Relaxed structures: YNbO4

One point defect at a time was put into YNbO4: Nb-on-Y antisite; Nb vacancy; Cu interstitial. The perfect cell has 24 atoms. Its lattice was held, and the atoms relaxed.

A neutral Nb-on-Y antisite in YNbO4 (P21), 24-atom cell, spin-polarized, relaxed in PBE (VASP):
24
Lattice="4.3999 0 5.4191 -5.2427 5.2215 -0.0576 -5.2427 -5.2215 -0.0576" pbc="T T T"
Nb -6.707 -2.354 0.094
Nb -6.71 2.856 0.172
O -5.107 1.606 0.346
O -5.066 -3.612 0.439
O -8.167 -1.153 0.959
O -3.265 -1.249 1.14
O -2.643 1.329 1.248
O -2.783 -3.8 1.411
O -5.924 -1.942 2.041
O -0.921 -1.894 2.052
Nb -4.181 -2.75 2.437
Y -4.185 2.509 2.418
Y -7.104 -0.128 2.816
Y -1.943 -0.12 2.856
O 0.101 0.852 3.25
O -5.175 0.742 3.279
O -3.546 -1.434 3.861
O 1.83 -1.282 4.099
O -2.946 -3.769 4.176
O -3.001 1.374 4.312
O -1.049 -1.019 4.88
O -0.987 4.254 4.992
Nb -4.682 0.281 5.099
Nb 0.649 0.262 5.155

A neutral Nb vacancy in YNbO4 (P21), 24-atom cell, spin-polarized, relaxed in PBE (VASP):
23
Lattice="4.3999 0 5.4191 -5.2427 5.2215 -0.0576 -5.2427 -5.2215 -0.0576" pbc="T T T"
O -4.962 1.51 0.146
Nb -6.688 -2.339 0.173
O -5.029 -3.655 0.313
O -8.206 -1.282 1.059
O -3.209 -1.008 1.178
O -7.832 1.103 1.241
O -2.6 1.406 1.3
O -6.01 -2.049 2.058
Y -4.542 2.564 2.072
Y -3.881 -2.716 2.383
O -1.39 -2.136 2.667
Y -6.982 -0.235 2.882
Y -1.966 -0.003 2.914
O 0.361 0.282 3.098
O -4.994 0.647 3.126
O 1.221 -0.838 3.592
O -3.301 1.537 4.047
O -3.465 -1.238 4.125
O -2.949 -3.817 4.279
O -1.019 -1.041 4.997
Nb -4.423 0.275 5.181
O -0.932 4.548 5.218
Nb 0.807 0.318 5.307

A neutral Cu interstitial in YNbO4 (P21), 24-atom cell, spin-polarized, relaxed in PBE (VASP):
25
Lattice="4.3999 0 5.4191 -5.2427 5.2215 -0.0576 -5.2427 -5.2215 -0.0576" pbc="T T T"
Nb -6.783 -2.323 0.133
Nb -6.812 3.022 0.085
O -5 1.807 0.188
O -5.124 -3.54 0.266
Cu -6.362 0.397 0.304
O -3.152 -1.092 1.019
O -3.236 4.068 1.046
O -7.911 1.323 1.131
O -2.695 1.376 1.174
O -6.27 -1.953 2.003
O -1.035 -1.951 2.015
Y -4.237 -2.673 2.366
Y -4.254 2.549 2.375
Y -7.206 -0.103 2.833
Y -1.935 -0.064 2.772
O -5.149 0.63 3.141
O 0.081 0.685 3.209
O -3.438 -1.262 4.006
O 1.727 -1.22 4.07
O -2.98 1.552 4.137
O -3.02 -3.747 4.163
O -0.985 -0.994 4.89
Nb -4.696 0.279 5.019
O -1.117 4.341 4.953
Nb 0.702 0.355 5.059
